Relaxed structures: V3Au

In V3Au, one Au atom in 8 was replaced by Ni or Cd. All runs used one cell of 32 atoms, in which the atoms and the lattice relaxed.

Ni substituting for Au in V3Au (Pm-3n), 1 in 8, spin-polarized, relaxed in PBEsol (Quantum ESPRESSO):
{"group": "Im-3", "cell": {"a": 9.566}, "sites": [["Au", "6b", 0, 0, 0.5], ["Au", "8c", 0.25, 0.25, 0.25], ["Ni", "2a", 0, 0, 0], ["V", "24g", 0, 0.242, 0.1217], ["V", "24g", 0, 0.2506, 0.3749]]}

Cd substituting for Au in V3Au (Pm-3n), 1 in 8, spin-polarized, relaxed in PBEsol (Quantum ESPRESSO):
{"group": "Im-3", "cell": {"a": 9.628}, "sites": [["Au", "6b", 0, 0, 0.5], ["Au", "8c", 0.25, 0.25, 0.25], ["Cd", "2a", 0, 0, 0], ["V", "24g", 0, 0.2509, 0.3756], ["V", "24g", 0, 0.2514, 0.1285]]}
